Relaxed structures: Zn2STe

A uniaxial stress strained Zn2STe along [0001]. Positive strain is tensile. Indices refer to the conventional cell of the ordered crystal (R3m). On the cubic axes of the simpler crystal in which S and Te aren't told apart, [0001] is of the type <111>. The atoms and the rest of the lattice relaxed, so that the only stress is the imposed one.

Zn2STe (R3m), relaxed in PBE (GPAW):
{"group": "R3m", "cell": {"a": 4.111, "c": 20.15}, "sites": [["S", "3a", 0, 0, 0.6246], ["Te", "3a", 0, 0, 0.1262], ["Zn", "3a", 0, 0, 0.2581], ["Zn", "3a", 0, 0, 0.7411]]}

Zn2STe (R3m), relaxed in vdW-DF-cx (VASP):
{"group": "R3m", "cell": {"a": 4.063, "c": 19.94}, "sites": [["S", "3a", 0, 0, 0.6243], ["Te", "3a", 0, 0, 0.1265], ["Zn", "3a", 0, 0, 0.2585], ["Zn", "3a", 0, 0, 0.7407]]}

Zn2STe (R3m), relaxed in r2SCAN (GPAW):
{"group": "R3m", "cell": {"a": 4.063, "c": 19.907}, "sites": [["S", "3a", 0, 0, 0.6246], ["Te", "3a", 0, 0, 0.1261], ["Zn", "3a", 0, 0, 0.2582], ["Zn", "3a", 0, 0, 0.741]]}

Zn2STe (R3m), relaxed in PBEsol (SIESTA):
{"group": "R3m", "cell": {"a": 4.075, "c": 20.047}, "sites": [["S", "3a", 0, 0, 0.3761], ["Te", "3a", 0, 0, 0.8732], ["Zn", "3a", 0, 0, 0.2603], ["Zn", "3a", 0, 0, 0.7405]]}

Zn2STe (R3m), +0.75% uniaxial strain along [0001], relaxed in PBE (GPAW):
{"group": "R3m", "cell": {"a": 4.104, "c": 20.301}, "sites": [["S", "3a", 0, 0, 0.3751], ["Te", "3a", 0, 0, 0.8736], ["Zn", "3a", 0, 0, 0.2592], ["Zn", "3a", 0, 0, 0.7422]]}

Zn2STe (R3m), +0.75% uniaxial strain along [0001], relaxed in r2SCAN (GPAW):
{"group": "R3m", "cell": {"a": 4.056, "c": 20.058}, "sites": [["S", "3a", 0, 0, 0.3751], ["Te", "3a", 0, 0, 0.8737], ["Zn", "3a", 0, 0, 0.2592], ["Zn", "3a", 0, 0, 0.742]]}

Zn2STe (R3m), +0.75% uniaxial strain along [0001], relaxed in PBEsol (SIESTA):
{"group": "R3m", "cell": {"a": 4.066, "c": 20.195}, "sites": [["S", "3a", 0, 0, 0.6243], ["Te", "3a", 0, 0, 0.127], ["Zn", "3a", 0, 0, 0.2593], ["Zn", "3a", 0, 0, 0.7395]]}

Zn2STe (R3m), +1.5% uniaxial strain along [0001], relaxed in PBE (GPAW):
{"group": "R3m", "cell": {"a": 4.097, "c": 20.452}, "sites": [["S", "3a", 0, 0, 0.6252], ["Te", "3a", 0, 0, 0.1266], ["Zn", "3a", 0, 0, 0.2576], ["Zn", "3a", 0, 0, 0.7406]]}

Zn2STe (R3m), +1.5% uniaxial strain along [0001], relaxed in r2SCAN (GPAW):
{"group": "R3m", "cell": {"a": 4.049, "c": 20.207}, "sites": [["S", "3a", 0, 0, 0.3748], ["Te", "3a", 0, 0, 0.8735], ["Zn", "3a", 0, 0, 0.2595], ["Zn", "3a", 0, 0, 0.7423]]}

Zn2STe (R3m), +1.5% uniaxial strain along [0001], relaxed in PBEsol (SIESTA):
{"group": "R3m", "cell": {"a": 4.058, "c": 20.346}, "sites": [["S", "3a", 0, 0, 0.6246], ["Te", "3a", 0, 0, 0.1272], ["Zn", "3a", 0, 0, 0.259], ["Zn", "3a", 0, 0, 0.7392]]}

Zn2STe (R3m), +2.25% uniaxial strain along [0001], relaxed in PBE (GPAW):
{"group": "R3m", "cell": {"a": 4.09, "c": 20.603}, "sites": [["S", "3a", 0, 0, 0.3745], ["Te", "3a", 0, 0, 0.8733], ["Zn", "3a", 0, 0, 0.2596], ["Zn", "3a", 0, 0, 0.7426]]}

Zn2STe (R3m), +2.25% uniaxial strain along [0001], relaxed in vdW-DF-cx (VASP):
{"group": "R3m", "cell": {"a": 4.041, "c": 20.389}, "sites": [["S", "3a", 0, 0, 0.6252], ["Te", "3a", 0, 0, 0.1271], ["Zn", "3a", 0, 0, 0.2577], ["Zn", "3a", 0, 0, 0.74]]}

Zn2STe (R3m), +2.25% uniaxial strain along [0001], relaxed in r2SCAN (GPAW):
{"group": "R3m", "cell": {"a": 4.043, "c": 20.357}, "sites": [["S", "3a", 0, 0, 0.6255], ["Te", "3a", 0, 0, 0.1267], ["Zn", "3a", 0, 0, 0.2576], ["Zn", "3a", 0, 0, 0.7403]]}

Zn2STe (R3m), +2.25% uniaxial strain along [0001], relaxed in PBEsol (SIESTA):
{"group": "R3m", "cell": {"a": 4.051, "c": 20.496}, "sites": [["S", "3a", 0, 0, 0.6249], ["Te", "3a", 0, 0, 0.1274], ["Zn", "3a", 0, 0, 0.2586], ["Zn", "3a", 0, 0, 0.7391]]}

Zn2STe (R3m), +2.25% uniaxial strain along [0001], other dimensions held, relaxed in PBE (GPAW):
{"group": "R3m", "cell": {"a": 4.111, "c": 20.603}, "sites": [["S", "3a", 0, 0, 0.6254], ["Te", "3a", 0, 0, 0.1265], ["Zn", "3a", 0, 0, 0.2575], ["Zn", "3a", 0, 0, 0.7406]]}

Zn2STe (R3m), +2.25% uniaxial strain along [0001], other dimensions held, relaxed in r2SCAN (GPAW):
{"group": "R3m", "cell": {"a": 4.064, "c": 20.357}, "sites": [["S", "3a", 0, 0, 0.6254], ["Te", "3a", 0, 0, 0.1265], ["Zn", "3a", 0, 0, 0.2576], ["Zn", "3a", 0, 0, 0.7405]]}

Zn2STe (R3m), +2.25% uniaxial strain along [0001], other dimensions held, relaxed in PBEsol (SIESTA):
{"group": "R3m", "cell": {"a": 4.075, "c": 20.496}, "sites": [["S", "3a", 0, 0, 0.3751], ["Te", "3a", 0, 0, 0.8729], ["Zn", "3a", 0, 0, 0.2607], ["Zn", "3a", 0, 0, 0.7413]]}
